Relaxed structures: WMoTe4

In WMoTe4, one W atom in 6 was replaced by Cr or Sb. All runs used one cell of 36 atoms, in which the atoms and the lattice relaxed.

WMoTe4 (Cm), relaxed in r2SCAN+rVV10:
{"group": "Cm", "cell": {"a": 14.399, "b": 3.546, "c": 6.141, "beta": 98.21}, "sites": [["Mo", "2a", 0.0003, 0, 0.9992], ["Te", "2a", 0.1261, 0, 0.3752], ["Te", "2a", 0.1263, 0.5, 0.8759], ["Te", "2a", 0.3742, 0, 0.7914], ["Te", "2a", 0.3747, 0.5, 0.2912], ["W", "2a", 0.0004, 0.5, 0.5011]]}

Cr substituting for W in WMoTe4 (Cm), 1 in 6, spin-polarized, relaxed in r2SCAN+rVV10:
36
Lattice="6.3069 5.3308 6.0722 -6.3069 5.3308 -6.0722 -8.0403 5.3308 6.1148" pbc="T T T"
Te -4.869 5.344 -3.786
Cr -6.737 7.108 -3.016
Te -1.628 1.777 -1.263
Te -1.637 5.345 -1.275
Te -8.756 7.108 -1.256
Te -1.637 8.871 -1.275
Te -5.293 7.108 -0.764
Mo -7.174 8.908 0.055
Te -2.009 3.542 1.796
Te -2.082 7.108 1.758
Te -9.241 8.887 1.815
Te -2.009 10.674 1.796
Te 1.437 3.54 2.286
Te -5.679 5.33 2.319
Te 1.518 7.108 2.272
Te -5.679 8.886 2.319
Te -5.686 12.439 2.299
W -0.427 5.384 3.049
W -0.427 8.831 3.049
W -7.603 7.108 3.076
W -7.602 10.665 3.076
Te -2.493 5.333 4.825
Te -2.493 8.883 4.825
Te 1.058 5.332 5.331
Te 1.058 8.884 5.331
Te -6.104 10.676 5.348
Te -6.104 14.202 5.348
Te -6.116 7.108 5.355
Mo -0.861 7.108 6.087
Mo -8.029 8.908 6.071
Mo -0.867 10.638 6.127
Mo -8.035 12.439 6.118
Te -2.921 7.108 7.869
Te -2.934 10.659 7.887
W -1.295 8.881 9.148
Mo -1.722 10.638 12.144

Cr substituting for W in WMoTe4 (Cm), 1 in 6, spin-polarized, relaxed in rVV10:
36
Lattice="6.3001 5.4042 6.1445 -6.3001 5.4042 -6.1445 -8.0565 5.4042 6.2134" pbc="T T T"
Te -4.844 5.443 -3.811
Cr -6.734 7.206 -3.048
Te -1.66 1.801 -1.288
Te -1.663 5.407 -1.282
Te -8.775 7.206 -1.294
Te -1.663 9.004 -1.282
Te -5.273 7.206 -0.794
Mo -7.177 9.027 0.04
Te -2.035 3.564 1.836
Te -2.105 7.206 1.79
Te -9.278 9.007 1.838
Te -2.035 10.847 1.836
Te 1.456 3.564 2.333
Te -5.659 5.404 2.348
Te 1.534 7.206 2.311
Te -5.659 9.007 2.348
Te -5.668 12.61 2.35
W -0.433 5.434 3.104
W -7.612 7.206 3.127
W -0.433 8.978 3.104
W -7.613 10.805 3.134
Te -2.542 5.409 4.893
Te -2.542 9.002 4.893
Te 1.085 5.408 5.414
Te -6.092 7.206 5.438
Te 1.085 9.004 5.414
Te -6.092 10.813 5.444
Te -6.092 14.407 5.444
Mo -8.045 5.401 6.187
Mo -0.873 7.206 6.171
Mo -8.045 9.01 6.187
Mo -0.877 10.789 6.185
Mo -8.05 12.61 6.214
Te -2.968 7.206 7.985
Te -2.978 10.808 7.983
W -1.313 9.01 9.279
